Relaxed structures: Hg2Zn2SeTe3

Films of Hg2Zn2SeTe3 with (11-20) faces were cut to different thicknesses. Each has the bulk's composition, and bare surfaces. Indices refer to the conventional cell of the ordered crystal (P3m1). The in-plane lattice was held at the bulk's, and all atoms relaxed.

The (11-20) surface of Hg2Zn2SeTe3 (P3m1), 4.4 Å film, relaxed in r2SCAN:
16
Lattice="14.5516 0 0 0 7.6246 0 0 0 15.1835" pbc="T T F"
Te 12.085 6.322 6.079
Se 8.392 4.006 6.347
Te 4.569 6.172 6.349
Te 1.004 3.82 6.39
Zn 14.409 6.017 7.158
Zn 3.413 4.057 7.299
Hg 10.82 4.123 7.304
Hg 7.152 6.148 7.335
Hg 7.152 2.335 7.848
Zn 3.413 0.245 7.885
Hg 10.82 0.311 7.879
Zn 14.409 2.205 8.025
Te 1.004 0.007 8.793
Se 8.392 0.194 8.836
Te 4.569 2.36 8.835
Te 12.085 2.509 9.105

The (11-20) surface of Hg2Zn2SeTe3 (P3m1), 4.4 Å film, relaxed in PBEsol:
16
Lattice="14.4163 0 0 0 7.5638 0 0 0 15.1835" pbc="T T F"
Te 11.968 6.267 6.089
Se 8.308 3.969 6.348
Te 4.528 6.12 6.34
Te 0.996 3.802 6.377
Zn 14.279 5.98 7.173
Zn 3.385 4.021 7.304
Hg 10.718 4.091 7.301
Hg 7.089 6.09 7.33
Zn 3.385 0.239 7.879
Hg 10.718 0.309 7.882
Hg 7.089 2.308 7.853
Zn 14.279 2.198 8.011
Te 0.996 0.02 8.807
Se 8.308 0.188 8.836
Te 4.528 2.338 8.844
Te 11.968 2.485 9.094

The (11-20) surface of Hg2Zn2SeTe3 (P3m1), 6.6 Å film, relaxed in r2SCAN:
24
Lattice="14.5516 0 0 0 7.6246 0 0 0 17.367" pbc="T T F"
Te 12.037 6.593 6.154
Se 8.266 3.636 6.353
Te 0.948 3.734 6.405
Te 4.442 6.465 6.399
Hg 10.731 4.284 6.831
Hg 7.042 5.847 6.98
Zn 14.408 5.993 6.984
Zn 3.389 4.204 7.074
Te 0.969 0.051 8.683
Te 4.6 2.519 8.683
Hg 7.632 2.527 8.683
Te 12 2.573 8.683
Zn 0.123 2.673 8.683
Hg 11.107 7.436 8.683
Se 8.342 7.506 8.683
Zn 3.685 7.575 8.683
Zn 3.389 4.204 10.293
Hg 7.042 5.847 10.387
Zn 14.408 5.993 10.383
Hg 10.731 4.284 10.536
Se 8.266 3.636 11.014
Te 0.948 3.734 10.962
Te 4.442 6.465 10.968
Te 12.037 6.593 11.213

The (11-20) surface of Hg2Zn2SeTe3 (P3m1), 6.6 Å film, relaxed in PBEsol:
24
Lattice="14.4163 0 0 0 7.5638 0 0 0 17.367" pbc="T T F"
Te 11.913 6.529 6.179
Se 8.186 3.618 6.369
Te 0.941 3.697 6.413
Te 4.413 6.417 6.406
Hg 10.641 4.224 6.87
Hg 7.002 5.825 7.01
Zn 14.272 5.942 7.009
Zn 3.366 4.175 7.092
Te 0.969 0.06 8.683
Te 4.551 2.475 8.683
Te 11.9 2.515 8.683
Hg 7.486 2.557 8.683
Zn 0.137 2.657 8.683
Hg 10.973 7.36 8.683
Zn 3.652 7.481 8.683
Se 8.255 7.496 8.683
Zn 3.366 4.175 10.275
Hg 7.002 5.825 10.357
Zn 14.272 5.942 10.358
Hg 10.641 4.224 10.497
Se 8.186 3.618 10.998
Te 0.941 3.697 10.954
Te 4.413 6.417 10.961
Te 11.913 6.529 11.188

The (11-20) surface of Hg2Zn2SeTe3 (P3m1), 8.7 Å film, relaxed in r2SCAN:
32
Lattice="14.5516 0 0 0 7.6246 0 0 0 19.5505" pbc="T T F"
Te 12.061 6.508 6.001
Te 0.937 3.736 6.423
Se 8.255 3.75 6.353
Te 4.421 6.411 6.394
Hg 10.729 4.286 6.925
Zn 14.375 5.981 7.028
Hg 7.016 5.918 7.104
Zn 3.356 4.195 7.165
Hg 11.006 7.535 8.371
Zn 0.092 2.588 8.624
Hg 7.456 2.556 8.564
Zn 3.646 7.566 8.621
Te 0.952 0.021 8.706
Te 4.546 2.491 8.736
Te 11.978 2.565 8.734
Se 8.309 7.598 8.701
Te 0.952 3.833 10.845
Se 8.309 3.785 10.849
Te 4.546 6.304 10.814
Te 11.978 6.377 10.817
Zn 3.646 3.753 10.93
Zn 0.092 6.401 10.927
Hg 7.456 6.368 10.986
Hg 11.006 3.723 11.18
Zn 3.356 0.382 12.386
Hg 7.016 2.106 12.447
Zn 14.375 2.169 12.522
Hg 10.729 0.474 12.625
Te 0.937 7.548 13.128
Te 4.421 2.598 13.157
Se 8.255 7.562 13.197
Te 12.061 2.696 13.55

The (11-20) surface of Hg2Zn2SeTe3 (P3m1), 8.7 Å film, relaxed in PBEsol:
32
Lattice="14.4163 0 0 0 7.5638 0 0 0 19.5505" pbc="T T F"
Te 11.942 6.46 6.031
Te 0.923 3.701 6.442
Se 8.181 3.718 6.385
Te 4.382 6.365 6.413
Hg 10.638 4.249 6.962
Hg 6.96 5.874 7.127
Zn 14.24 5.936 7.057
Zn 3.326 4.163 7.194
Hg 10.896 7.46 8.395
Zn 0.095 2.573 8.638
Hg 7.376 2.551 8.589
Zn 3.615 7.498 8.632
Te 0.948 0.029 8.719
Te 4.508 2.462 8.749
Te 11.866 2.528 8.748
Se 8.227 7.551 8.706
Te 0.948 3.811 10.831
Se 8.227 3.769 10.844
Te 4.508 6.244 10.801
Te 11.866 6.31 10.803
Zn 3.615 3.716 10.918
Zn 0.095 6.355 10.913
Hg 7.376 6.333 10.961
Hg 10.896 3.678 11.156
Zn 3.326 0.381 12.357
Hg 6.96 2.092 12.424
Zn 14.24 2.154 12.494
Hg 10.638 0.467 12.588
Te 4.382 2.583 13.137
Te 0.923 7.482 13.109
Se 8.181 7.5 13.166
Te 11.942 2.678 13.52

The (11-20) surface of Hg2Zn2SeTe3 (P3m1), 10.9 Å film, relaxed in r2SCAN:
40
Lattice="14.5516 0 0 0 7.6246 0 0 0 21.7339" pbc="T T F"
Te 12.055 6.544 6.015
Te 0.933 3.736 6.429
Se 8.208 3.72 6.354
Te 4.402 6.436 6.427
Hg 10.681 4.315 6.802
Zn 14.366 5.976 7.026
Hg 6.999 5.904 7.085
Zn 3.347 4.208 7.158
Hg 11.003 7.508 8.431
Zn 0.095 2.599 8.646
Hg 7.429 2.564 8.61
Te 11.986 2.552 8.553
Te 0.937 0.026 8.706
Te 4.532 2.49 8.716
Zn 3.622 7.573 8.667
Se 8.301 7.604 8.667
Te 0.963 3.812 10.867
Zn 3.655 3.787 10.867
Se 8.265 3.78 10.867
Hg 10.96 3.753 10.867
Zn 0.078 6.347 10.867
Te 4.508 6.337 10.867
Hg 7.381 6.351 10.867
Te 11.97 6.398 10.867
Te 0.937 0.026 13.028
Te 4.532 2.49 13.018
Zn 0.095 2.599 13.088
Hg 7.429 2.564 13.124
Zn 3.622 7.573 13.066
Se 8.301 7.604 13.067
Te 11.986 2.552 13.181
Hg 11.003 7.508 13.303
Zn 3.347 4.208 14.576
Hg 6.999 5.904 14.649
Zn 14.366 5.976 14.708
Hg 10.681 4.315 14.932
Te 0.933 3.736 15.305
Te 4.402 6.436 15.307
Se 8.208 3.72 15.38
Te 12.055 6.544 15.719

The (11-20) surface of Hg2Zn2SeTe3 (P3m1), 10.9 Å film, relaxed in PBEsol:
40
Lattice="14.4163 0 0 0 7.5638 0 0 0 21.7339" pbc="T T F"
Te 11.933 6.495 6.054
Se 8.135 3.695 6.387
Te 0.918 3.701 6.458
Te 4.366 6.389 6.457
Hg 10.597 4.269 6.854
Hg 6.948 5.866 7.126
Zn 14.229 5.932 7.064
Zn 3.316 4.177 7.195
Hg 10.885 7.441 8.454
Te 11.875 2.516 8.583
Hg 7.344 2.554 8.623
Te 0.931 0.033 8.728
Te 4.49 2.46 8.738
Zn 0.098 2.582 8.668
Zn 3.59 7.503 8.687
Se 8.217 7.557 8.696
Se 8.19 3.743 10.867
Hg 10.858 3.736 10.867
Te 0.957 3.785 10.867
Zn 3.623 3.761 10.867
Zn 0.08 6.296 10.867
Te 4.473 6.284 10.867
Hg 7.316 6.279 10.867
Te 11.857 6.35 10.867
Te 0.931 0.033 13.006
Te 4.49 2.46 12.995
Zn 3.59 7.503 13.047
Se 8.217 7.557 13.038
Zn 0.098 2.582 13.066
Hg 7.344 2.554 13.111
Te 11.875 2.516 13.151
Hg 10.885 7.441 13.28
Zn 3.316 4.177 14.539
Hg 6.948 5.866 14.608
Zn 14.229 5.932 14.67
Hg 10.597 4.269 14.88
Te 0.918 3.701 15.276
Se 8.135 3.695 15.347
Te 4.366 6.389 15.277
Te 11.933 6.495 15.68
